Relaxed structures: ZrSeTe

One point defect at a time was put into ZrSeTe: Se-on-Zr antisite; Te vacancy. The perfect cell has 27 atoms. Its lattice was held, and the atoms relaxed.

A neutral Se-on-Zr antisite in ZrSeTe (P3m1), 27-atom cell, relaxed in PBE+D3(BJ):
{"group": "R3m", "cell": {"a": 11.402, "c": 19.038}, "sites": [["Se", "3a", 0, 0, 0.9264], ["Se", "9b", 0.1086, 0.2172, 0.8064], ["Se", "9b", 0.1103, 0.2206, 0.1316], ["Se", "9b", 0.1108, 0.5554, 0.1332], ["Te", "9b", 0.212, 0.424, 0.6526], ["Te", "9b", 0.2212, 0.1106, 0.3125], ["Te", "9b", 0.2222, 0.4444, 0.3132], ["Zr", "3a", 0, 0, 0.2134], ["Zr", "3a", 0, 0, 0.5461], ["Zr", "18c", 0.0039, 0.3362, 0.8776]]}

A neutral Te vacancy in ZrSeTe (P3m1), 27-atom cell, relaxed in PBE+D3(BJ):
{"group": "R3m", "cell": {"a": 11.402, "c": 19.038}, "sites": [["Se", "9b", 0.2104, 0.1052, 0.3542], ["Se", "9b", 0.2159, 0.108, 0.0271], ["Se", "9b", 0.2214, 0.4428, 0.3587], ["Te", "3a", 0, 0, 0.5416], ["Te", "3a", 0, 0, 0.8711], ["Te", "18c", 0.0018, 0.3273, 0.2043], ["Zr", "9b", 0.0867, 0.5433, 0.7641], ["Zr", "9b", 0.111, 0.222, 0.4431], ["Zr", "9b", 0.111, 0.222, 0.7718]]}
